Relaxed structures: BaCu2S2

Biaxial strain was applied to BaCu2S2 in the (001) plane. Positive strain is tensile. Indices refer to the conventional cell of the ordered crystal (I4/mmm). The atoms and the rest of the lattice relaxed, so that the only stress is the imposed one.

BaCu2S2 (I4/mmm), relaxed in PBEsol (VASP):
{"group": "I4/mmm", "cell": {"a": 3.84, "c": 12.407}, "sites": [["Ba", "2a", 0, 0, 0], ["Cu", "4d", 0, 0.5, 0.25], ["S", "4e", 0, 0, 0.3612]]}

BaCu2S2 (I4/mmm), relaxed in AM05 (SIESTA):
{"group": "I4/mmm", "cell": {"a": 3.877, "c": 12.372}, "sites": [["Ba", "2a", 0, 0, 0], ["Cu", "4d", 0, 0.5, 0.25], ["S", "4e", 0, 0, 0.3614]]}

BaCu2S2 (I4/mmm), +1% biaxial strain in the (001) plane, relaxed in PBEsol (VASP):
{"group": "I4/mmm", "cell": {"a": 3.878, "c": 12.303}, "sites": [["Ba", "2a", 0, 0, 0], ["Cu", "4d", 0, 0.5, 0.25], ["S", "4e", 0, 0, 0.3606]]}

BaCu2S2 (I4/mmm), +1% biaxial strain in the (001) plane, relaxed in AM05 (SIESTA):
{"group": "I4/mmm", "cell": {"a": 3.915, "c": 12.269}, "sites": [["Ba", "2a", 0, 0, 0], ["Cu", "4d", 0, 0.5, 0.25], ["S", "4e", 0, 0, 0.3607]]}

BaCu2S2 (I4/mmm), +2% biaxial strain in the (001) plane, relaxed in PBEsol (VASP):
{"group": "I4/mmm", "cell": {"a": 3.916, "c": 12.2}, "sites": [["Ba", "2a", 0, 0, 0], ["Cu", "4d", 0, 0.5, 0.25], ["S", "4e", 0, 0, 0.36]]}

BaCu2S2 (I4/mmm), +2% biaxial strain in the (001) plane, relaxed in AM05 (SIESTA):
{"group": "I4/mmm", "cell": {"a": 3.954, "c": 12.169}, "sites": [["Ba", "2a", 0, 0, 0], ["Cu", "4d", 0, 0.5, 0.25], ["S", "4e", 0, 0, 0.3601]]}

BaCu2S2 (I4/mmm), +3% biaxial strain in the (001) plane, relaxed in PBEsol (VASP):
{"group": "I4/mmm", "cell": {"a": 3.955, "c": 12.096}, "sites": [["Ba", "2a", 0, 0, 0], ["Cu", "4d", 0, 0.5, 0.25], ["S", "4e", 0, 0, 0.3594]]}

BaCu2S2 (I4/mmm), +3% biaxial strain in the (001) plane, relaxed in AM05 (SIESTA):
{"group": "I4/mmm", "cell": {"a": 3.993, "c": 12.067}, "sites": [["Ba", "2a", 0, 0, 0], ["Cu", "4d", 0, 0.5, 0.25], ["S", "4e", 0, 0, 0.3593]]}

BaCu2S2 (I4/mmm), +3% biaxial strain in the (001) plane, other dimensions held, relaxed in PBEsol (VASP):
{"group": "I4/mmm", "cell": {"a": 3.955, "c": 12.407}, "sites": [["Ba", "2a", 0, 0, 0], ["Cu", "4d", 0, 0.5, 0.25], ["S", "4e", 0, 0, 0.3587]]}

BaCu2S2 (I4/mmm), +3% biaxial strain in the (001) plane, other dimensions held, relaxed in AM05 (SIESTA):
{"group": "I4/mmm", "cell": {"a": 3.993, "c": 12.374}, "sites": [["Ba", "2a", 0, 0, 0], ["Cu", "4d", 0, 0.5, 0.25], ["S", "4e", 0, 0, 0.3588]]}
